Relaxed structures: Ca2Ge

Hydrostatic pressure was applied to Ca2Ge. The atoms and the lattice relaxed at each pressure.

Ca2Ge (P63/mmc), unstable to distortion according to a learned potential, relaxed in PBEsol (GPAW):
{"group": "P6_3/mmc", "cell": {"a": 5.074, "c": 6.928}, "sites": [["Ca", "2a", 0, 0, 0], ["Ca", "2d", "1/3", "2/3", 0.75], ["Ge", "2c", "1/3", "2/3", 0.25]]}

Ca2Ge (P63/mmc), at 2 GPa, relaxed in PBEsol (GPAW):
{"group": "P6_3/mmc", "cell": {"a": 5.015, "c": 6.771}, "sites": [["Ca", "2a", 0, 0, 0], ["Ca", "2d", "1/3", "2/3", 0.75], ["Ge", "2c", "1/3", "2/3", 0.25]]}

Ca2Ge (P63/mmc), at 4 GPa, relaxed in PBEsol (GPAW):
{"group": "P6_3/mmc", "cell": {"a": 4.964, "c": 6.645}, "sites": [["Ca", "2a", 0, 0, 0], ["Ca", "2d", "1/3", "2/3", 0.75], ["Ge", "2c", "1/3", "2/3", 0.25]]}

Ca2Ge (P63/mmc), at 8 GPa, relaxed in PBEsol (GPAW):
{"group": "P6_3/mmc", "cell": {"a": 4.88, "c": 6.447}, "sites": [["Ca", "2a", 0, 0, 0], ["Ca", "2d", "1/3", "2/3", 0.75], ["Ge", "2c", "1/3", "2/3", 0.25]]}
